Relaxed structures: C

Biaxial strain was applied to pure C in the (0001) plane. Positive strain is tensile. The atoms and the rest of the lattice relaxed, so that the only stress is the imposed one.

C (R-3m), +1% biaxial strain in the (0001) plane, relaxed in rev-vdW-DF2 (Quantum ESPRESSO) (doubtful):
{"group": "R-3m", "cell": {"a": 2.493, "c": 20.357}, "sites": [["C", "6c", 0, 0, 0.0814], ["C", "6c", 0, 0, 0.2519]]}

C (R-3m), +2% biaxial strain in the (0001) plane, relaxed in rev-vdW-DF2 (Quantum ESPRESSO):
{"group": "R-3m", "cell": {"a": 2.518, "c": 20.405}, "sites": [["C", "6c", 0, 0, 0.0813], ["C", "6c", 0, 0, 0.252]]}

C (R-3m), +2% biaxial strain in the (0001) plane, other dimensions held, relaxed in rev-vdW-DF2 (Quantum ESPRESSO):
{"group": "R-3m", "cell": {"a": 2.518, "c": 20.297}, "sites": [["C", "6c", 0, 0, 0.0812], ["C", "6c", 0, 0, 0.2521]]}
